Trigonal Ge5SSe4 from first principles

The starting structure is that of GeSe (Fm-3m), with 1/5 of the Se replaced by S in one ordered arrangement.

How was it computed?
The geometry is from PBEsol (VASP, 500 eV cutoff) under symmetry constraints. Values from the machine-learned potential PET-OMat-S follow a separate relaxation.

Computing times, on virtual CPUs of a shared server
Method | k-points | One run
PBEsol (VASP) | 9×9×9 | 2.9 min on 6 CPUs
PET-OMat-S | n/a | under 1 s on 1 CPU
One run is the wall time to compute the 10-atom cell from scratch, at fixed geometry with those k-points, plus any analysis of its bands, orbitals and charges, which differs between methods.

A machine-learned potential finds that this structure, once disturbed, distorts and gains at least 25 meV per atom. The formation energy's elemental references include the S8 molecule.

What does the calculation predict?
Method | Formation energy (eV/atom) | Volume per atom (Å³) | Bulk modulus (GPa)
PBEsol | −0.243 | 21.00 | n/a
PET-OMat-S | −0.201 | 22.21 | 51

What is known of its stability?
At 0 K, PET-OMat-S finds it unstable, with imaginary vibration at the zone centre (down to 112i cm⁻¹).

Where are the atoms?
The crystal is trigonal (R-3m). Its primitive cell in extended XYZ format, in Å:
10
Lattice="-3.9025 0 0 1.9512 -3.3797 0 1.9512 1.1266 15.9201" pbc="T T T"
S 1.951 -1.127 7.96
Ge 0 0 0
Ge 1.951 -1.127 12.681
Ge 0 0 9.441
Ge 0 -2.253 6.479
Ge -1.951 -1.127 3.239
Se 0 0 14.301
Se 0 -2.253 11.06
Se 0 0 4.86
Se 0 -2.253 1.619